Crystal record: MoAg (P-6m2)

MoAg was modelled from MoRu (P-6m2; itself made from Ru by substitution) by replacing Ru by Ag.

Structure relaxed by PBEsol in the program GPAW. Relaxed separately: the machine-learned potential SevenNet-l3i5, r2SCAN (VASP) and PW91 (VASP).

Computing times, on virtual CPUs of a shared server
Method | k-points | One run
PBEsol (GPAW) | 15×15×8 | 39 s on 2 CPUs
PW91 (VASP) | 15×15×8 | not given
r2SCAN (VASP) | 15×15×8 | not given
SevenNet-l3i5 | n/a | under 1 s on 1 CPU
One run is the wall time to compute the 2-atom cell from scratch, at fixed geometry with those k-points, plus any analysis of its bands, orbitals and charges, which differs between methods.

A machine-learned potential finds that this structure, once disturbed, distorts and gains at least 30 meV per atom. The density of states is a broadened average over interpolated bands, and can be 20% or more from the value at the Fermi level itself. The Fermi velocity is from interpolated bands, which at times puts it 10 to 20% too low.

The crystal is hexagonal (P-6m2). Its primitive cell in extended XYZ format, in Å:
2
Lattice="2.7391 0 0 -1.3696 2.3722 0 0 0 4.879" pbc="T T T"
Mo 0 0 0
Ag 0 1.581 2.44

Formation energy (eV/atom): PBEsol gives 0.488, SevenNet-l3i5 gives 0.562, r2SCAN gives 0.564, PW91 gives 0.508
Volume per atom (Å³): PBEsol gives 15.85, SevenNet-l3i5 gives 16.63, r2SCAN gives 16.30, PW91 gives 16.64
Bulk modulus (GPa): SevenNet-l3i5 gives 173
Density of states at E_F (states/eV per atom): PBEsol gives 0.73, r2SCAN gives 0.71, PW91 gives 0.77
Highest phonon at Γ (cm⁻¹): PBEsol gives 202, SevenNet-l3i5 gives 192, PW91 gives 187
Mean Fermi velocity (10⁵ m/s): PBEsol gives 5.9, r2SCAN gives 6.2, PW91 gives 5.8

It has no band gap in PBEsol, and the states at the Fermi level are mainly Mo d.

At 0 K, PBEsol finds no imaginary vibration at the zone centre. In PBEsol it is unstable against its elements.